MnNi5Ga2 (I4/mmm)

This crystal was derived from MnCo5Ga2 (I4/mmm) by replacing Co by Ni.

How was it computed?
Structure relaxed by PBEsol in the program VASP. Relaxed separately: the machine-learned potential MACE-MPA-0.

Computing times, on virtual CPUs of a shared Intel Xeon server
Method | k-points | One run
PBEsol (VASP) | 9×9×9 | not given
MS-PBEl (VASP) | 9×9×9 | not given
r2SCAN (GPAW) | 9×9×9 | 31 min on 8 CPUs
MACE-MPA-0 | n/a | under 1 s on 1 CPU
PBEsol+DMFT (w2dynamics) | 12×12×12 | not given
One run is the wall time to compute the 8-atom cell from scratch, at fixed geometry with those k-points, plus any analysis of its bands, orbitals and charges, which differs between methods. DMFT's k-points and times are for primitive cells, which can have fewer atoms, and one run covers its bands and all the iterations of its loop.

A machine-learned potential finds that this structure, once disturbed, distorts and gains at least 28 meV per atom. The formation energy's elemental references include antiferromagnetic fcc Mn. The anisotropy is the energy with the spins across an axis, as a mean over such directions, less that with them along it. Here that axis is the crystal's main axis of symmetry. It is the spin-orbit part alone, with no dipolar or shape energy, for a perfectly ordered crystal at 0 K, from the magnetic force theorem on a finer k-mesh than the one listed (in the first method, 16×16×16). In tests on 17 metals, PBEsol gave the measured sign for 16, but came within a factor of two for only 10. Bulk MnNi5Ga2 was computed with parallel spins. At its relaxed geometry under PBEsol, one antiparallel start ends about 20 meV per magnetic atom lower, so the moment, gap and stability given are not the ground state's.

What does the calculation predict?
Formation energy (eV/atom): PBEsol gives −0.227, MACE-MPA-0 gives −0.244
Spin moment per atom (μB): PBEsol gives 0.59
Volume per atom (Å³): PBEsol gives 11.42, MACE-MPA-0 gives 11.94
Magnetocrystalline anisotropy (positive for an easy axis), in meV/atom: PBEsol gives 0.024

It has no band gap in PBEsol, and the states at the Fermi level are mainly Ni d. r2SCAN-L in the program VASP has no result, as it failed a test of convergence. Dynamical mean-field theory (PBEsol+DMFT in w2dynamics; U = 6 eV and J = 0.76 eV on Mn d; U = 8.5 eV and J = 0.93 eV on Ni d) describes the paramagnet at 600 K. Such results depend on U and J. The paramagnet is a metal whose carriers scatter off the localised d electrons of Mn, so no mass enhancement is given. It has unscreened d moments of up to 3.6 μB.

What is known of its stability?
At 0 K, MACE-MPA-0 finds almost no stiffness against one strain.

Where are the atoms?
The crystal is tetragonal (I4/mmm). Its primitive cell in POSCAR format:
MnNi5Ga2
1.0
1.3048 -2.5854 -2.896
-1.3048 2.5854 -2.896
6.1669 -0.1316 0
Mn Ni Ga
1 5 2
Direct
0 0 0
0.5 0.5 0
0.6258 0.8742 0.7484
0.3742 0.1258 0.2516
0.1258 0.3742 0.7484
0.8742 0.6258 0.2516
0.2543 0.7457 0.4915
0.7457 0.2543 0.5085